Monoclinic Mg2Au2Ag3 from first principles

The starting structure is a calculated one from the Alexandria database (agm003306374).

r2SCAN: meta-GGA DFT (VASP), gave the structure
PBEsol: plane-wave DFT (VASP), relaxed for itself
PET-OMAD-S: machine-learned potential, relaxed for itself

Computing times, on virtual CPUs of a shared Intel Xeon server
Method | k-points | One run
r2SCAN (VASP) | 9×9×5 | not given
r2SCAN (GPAW) | 9×9×5 | 7.7 min on 8 CPUs
PBEsol (VASP) | 9×9×5 | not given
MS0 (VASP) | 9×9×5 | not given
PET-OMAD-S | n/a | under 1 s on 1 CPU
One run is the wall time to compute the 7-atom cell from scratch, at fixed geometry with those k-points, plus any analysis of its bands, orbitals and charges, which differs between methods.

The density of states is a broadened average over interpolated bands, and can be 20% or more from the value at the Fermi level itself.

Method | Formation energy (eV/atom) | Volume per atom (Å³) | Bulk modulus (GPa) | Density of states at E_F (states/eV per atom)
r2SCAN | −0.298 | 17.41 | n/a | 0.25
PBEsol | −0.308 | 16.97 | n/a | 0.26
PET-OMAD-S | −0.293 | 16.96 | 99 | n/a

It has no band gap in r2SCAN.

At 0 K, PET-OMAD-S finds no imaginary vibration in a supercell of 56 atoms.

The crystal is monoclinic (C2/m). Its primitive cell in JSON:
{"lattice_angstrom": [[4.4946, -2.0785, 0.02], [4.4946, 2.0785, 0.02], [-1.2368, 0.0, 6.5176]], "species": ["Mg", "Mg", "Ag", "Ag", "Ag", "Au", "Au"], "fractional": [[0.293, 0.293, 0.8423], [0.707, 0.707, 0.1577], [0.0, 0.0, 0.0], [0.1374, 0.1374, 0.4298], [0.8626, 0.8626, 0.5702], [0.4134, 0.4134, 0.2659], [0.5866, 0.5866, 0.7341]]}